HfZrSSeTe2 (P3m1)

This crystal was built from Hf2SSeTe2 (P3m1; itself made from HfSe2 by substitution) by making a 1 + 1 superlattice of Hf and Zr (0001) planes.

Method
PBE+D3(BJ): plane-wave DFT (VASP), gave the structure

Computing times, on virtual CPUs of a shared server
Method | k-points | One run
PBE+D3(BJ) (VASP) | 12×12×3 | 4.2 min on 1 CPU
One run is the wall time to compute the 6-atom cell from scratch, at fixed geometry with those k-points, plus any analysis of its bands, orbitals and charges, which differs between methods.

The density of states is a broadened average over interpolated bands, and can be 20% or more from the value at the Fermi level itself. The formation energy's elemental references include the S8 molecule.

Structure
Trigonal, P3m1 (No. 156), with a = 3.781 Å, c = 12.565 Å
S 1a (0, 0, 0.1312)
Se 1b (1/3, 2/3, 0.3595)
Te 1a (0, 0, 0.6292), 1b (1/3, 2/3, 0.8735)
Zr 1c (2/3, 1/3, 0.0269)
Hf 1c (2/3, 1/3, 0.4797)

Properties
Method | Formation energy (eV/atom) | Volume per atom (Å³) | Density of states within 0.4 eV of E_F (states/eV per atom)
PBE+D3(BJ) | −1.168 | 25.92 | 0.24

It has no band gap in PBE+D3(BJ), and the states at the Fermi level are mainly Zr d, Hf d and Te p.